Relaxed structures: NiAsO4

In NiAsO4, a fraction x of the As atoms was replaced by P. Every composition used one cell of 12 atoms with 2 of these sites, and the atoms and the lattice relaxed.

NiAsO4 (I41md), spin-polarized, relaxed in PBEsol (VASP):
{"group": "I4_1md", "cell": {"a": 6.224, "c": 5.741}, "sites": [["As", "4a", 0, 0, 0.2385], ["Ni", "4a", 0, 0, 0.7506], ["O", "8b", 0, 0.1904, 0.4867], ["O", "8b", 0, 0.1917, 0.0006]]}

Ni2AsPO8 (Imm2), spin-polarized, unstable to distortion according to a learned potential, relaxed in PBEsol (VASP):
{"group": "Imm2", "cell": {"a": 6.135, "b": 6.151, "c": 5.602}, "sites": [["As", "2b", 0, 0.5, 0.4882], ["Ni", "2a", 0, 0, 0.7506], ["Ni", "2b", 0, 0.5, 0.0012], ["O", "4c", 0.1948, 0.5, 0.2495], ["O", "4c", 0.1966, 0.5, 0.7373], ["O", "4d", 0, 0.1814, 0.468], ["O", "4d", 0, 0.1819, 0.0195], ["P", "2a", 0, 0, 0.2386]]}

NiPO4 (I41md), spin-polarized, unstable to distortion according to a learned potential, relaxed in PBEsol (VASP):
{"group": "I4_1md", "cell": {"a": 6.085, "c": 5.449}, "sites": [["Ni", "4a", 0, 0, 0.751], ["O", "8b", 0, 0.1842, 0.0184], ["O", "8b", 0, 0.1847, 0.469], ["P", "4a", 0, 0, 0.2379]]}
